Cubic Mg15La6Mn8C from first principles

The starting structure is that of Mg23La6C (Fm-3m), with the Mg on one of its sites replaced by Mn.

Method
VASP relaxed the atoms and the lattice in PBE, with PBE PAW potentials (C, Mg, Mn_pv, La), a 520 eV cutoff, Gaussian smearing of 0.1 eV and 3×3×3 k-points along the computed cell's own vectors. The spins are collinear and spin–orbit coupling is left out, so no moment has an orbital part. An atom's moment is the part within a sphere round it, so the atoms' moments needn't add up to the cell's. In a test, such moments on V to Ni lay typically 0.2 to 0.4 μB from measured ordered moments. In a test, a search of spin orders like the one below ended with antiparallel spins for three in four known antiferromagnets, and with parallel ones for seven in eight ferromagnets.

Computing times, on virtual CPUs of a shared Intel Xeon server
Method | k-points | Work | Runs | Total CPU time
PBE (VASP) | 3×3×3 | 1 cell of 30 atoms, relaxed | 8 | 6.1 h
A total includes any relaxation, mostly from another method's geometry, and further runs for band edges, spin states, other properties or references, whose cells and meshes can differ.

The PBE formation energy is against the pure elements, each relaxed by the same method, and has no fitted corrections. In a test on known compounds, such values lay typically 0.05 eV per atom from measured enthalpies, and over 0.18 in one case of ten.

Structure
The crystal is cubic (Fm-3m). Its 30-atom cell in POSCAR format:
Mg15La6Mn8C
1.0
0 7.0203 7.0203
7.0203 0 7.0203
7.0203 7.0203 0
C Mg Mn La
1 15 8 6
Direct
0 0 0
0.8256 0.8256 0.5231
0.8256 0.5231 0.8256
0.5231 0.8256 0.8256
0.8256 0.8256 0.8256
0.1744 0.1744 0.4769
0.1744 0.4769 0.1744
0.4769 0.1744 0.1744
0.1744 0.1744 0.1744
0 0 0.5
0.5 0 0.5
0 0.5 0.5
0.5 0.5 0
0 0.5 0
0.5 0 0
0.5 0.5 0.5
0.6179 0.6179 0.1463
0.6179 0.1463 0.6179
0.1463 0.6179 0.6179
0.6179 0.6179 0.6179
0.3821 0.3821 0.8537
0.3821 0.8537 0.3821
0.8537 0.3821 0.3821
0.3821 0.3821 0.3821
0.8065 0.8065 0.1935
0.1935 0.8065 0.1935
0.8065 0.1935 0.1935
0.1935 0.1935 0.8065
0.8065 0.1935 0.8065
0.1935 0.8065 0.8065

Spin moments in μB, in the same order of atoms:
PBE: 0.00 −0.01 −0.01 −0.01 −0.01 0.01 0.01 0.01 0.01 0.00 0.00 0.00 0.00 0.00 0.00 0.00 3.96 3.96 3.96 3.96 −3.96 −3.96 −3.96 −3.96 0.00 0.00 0.00 0.00 0.00 0.00

Results
Net spin moment of the 30-atom cell: PBE gives 0.00 μB
Formation energy: PBE gives 0.184 eV/atom
Volume: PBE gives 23.07 Å³ per atom

In PBE the state given has antiparallel spins that cancel, and no gap or one of under 0.1 eV. Its spins started with sizes of 4 μB on Mn. The crystal was first relaxed from a start with parallel spins, and two other patterns of signs were then tried at that geometry. The lower lay 10 meV per atom of Mn below the first state, so it was relaxed in its turn and is the one given. The first had parallel spins, with a net moment of 30.71 μB for this cell. An order that wasn't tried may lie lower. The relaxation kept the symmetry of the atoms and their starting spins. Any distortions of under 0.02 Å were then averaged out.

As the formation energy is positive, the crystal is unstable against its elements in this method.